Relaxed structures: CuIn2SnO6

Hydrostatic pressure was applied to CuIn2SnO6. The atoms and the lattice relaxed at each pressure.

CuIn2SnO6 (P-6m2), spin-polarized, unstable to distortion according to a learned potential, relaxed in r2SCAN (VASP):
{"group": "P-6m2", "cell": {"a": 3.541, "c": 11.562}, "sites": [["Cu", "1a", 0, 0, 0], ["In", "2i", "2/3", "1/3", 0.22], ["O", "1e", "2/3", "1/3", 0], ["O", "1f", "2/3", "1/3", 0.5], ["O", "2g", 0, 0, 0.1664], ["O", "2h", "1/3", "2/3", 0.3274], ["Sn", "1d", "1/3", "2/3", 0.5]]}

CuIn2SnO6 (P-6m2), at 5 GPa, spin-polarized, relaxed in r2SCAN (VASP):
{"group": "P-6m2", "cell": {"a": 3.509, "c": 11.448}, "sites": [["Cu", "1a", 0, 0, 0], ["In", "2i", "2/3", "1/3", 0.2203], ["O", "1e", "2/3", "1/3", 0], ["O", "1f", "2/3", "1/3", 0.5], ["O", "2g", 0, 0, 0.1666], ["O", "2h", "1/3", "2/3", 0.3267], ["Sn", "1d", "1/3", "2/3", 0.5]]}

CuIn2SnO6 (P-6m2), at 5 GPa, spin-polarized, relaxed in PBEsol (VASP):
{"group": "P-6m2", "cell": {"a": 3.505, "c": 11.43}, "sites": [["Cu", "1a", 0, 0, 0], ["In", "2i", "2/3", "1/3", 0.2218], ["O", "1e", "2/3", "1/3", 0], ["O", "1f", "2/3", "1/3", 0.5], ["O", "2g", 0, 0, 0.1645], ["O", "2h", "1/3", "2/3", 0.3244], ["Sn", "1d", "1/3", "2/3", 0.5]]}

CuIn2SnO6 (P-6m2), at 10 GPa, spin-polarized, relaxed in r2SCAN (VASP):
{"group": "P-6m2", "cell": {"a": 3.482, "c": 11.346}, "sites": [["Cu", "1a", 0, 0, 0], ["In", "2i", "2/3", "1/3", 0.2206], ["O", "1e", "2/3", "1/3", 0], ["O", "1f", "2/3", "1/3", 0.5], ["O", "2g", 0, 0, 0.1668], ["O", "2h", "1/3", "2/3", 0.3262], ["Sn", "1d", "1/3", "2/3", 0.5]]}

CuIn2SnO6 (P-6m2), at 10 GPa, spin-polarized, relaxed in PBEsol (VASP):
{"group": "P-6m2", "cell": {"a": 3.477, "c": 11.32}, "sites": [["Cu", "1a", 0, 0, 0], ["In", "2i", "2/3", "1/3", 0.222], ["O", "1e", "2/3", "1/3", 0], ["O", "1f", "2/3", "1/3", 0.5], ["O", "2g", 0, 0, 0.1646], ["O", "2h", "1/3", "2/3", 0.3238], ["Sn", "1d", "1/3", "2/3", 0.5]]}

CuIn2SnO6 (P-6m2), at 20 GPa, spin-polarized, relaxed in r2SCAN (VASP):
{"group": "P-6m2", "cell": {"a": 3.435, "c": 11.168}, "sites": [["Cu", "1a", 0, 0, 0], ["In", "2i", "2/3", "1/3", 0.221], ["O", "1e", "2/3", "1/3", 0], ["O", "1f", "2/3", "1/3", 0.5], ["O", "2g", 0, 0, 0.1672], ["O", "2h", "1/3", "2/3", 0.3253], ["Sn", "1d", "1/3", "2/3", 0.5]]}

CuIn2SnO6 (P-6m2), at 20 GPa, spin-polarized, relaxed in PBEsol (VASP):
{"group": "P-6m2", "cell": {"a": 3.431, "c": 11.122}, "sites": [["Cu", "1a", 0, 0, 0], ["In", "2i", "2/3", "1/3", 0.2223], ["O", "1e", "2/3", "1/3", 0], ["O", "1f", "2/3", "1/3", 0.5], ["O", "2g", 0, 0, 0.1648], ["O", "2h", "1/3", "2/3", 0.3226], ["Sn", "1d", "1/3", "2/3", 0.5]]}
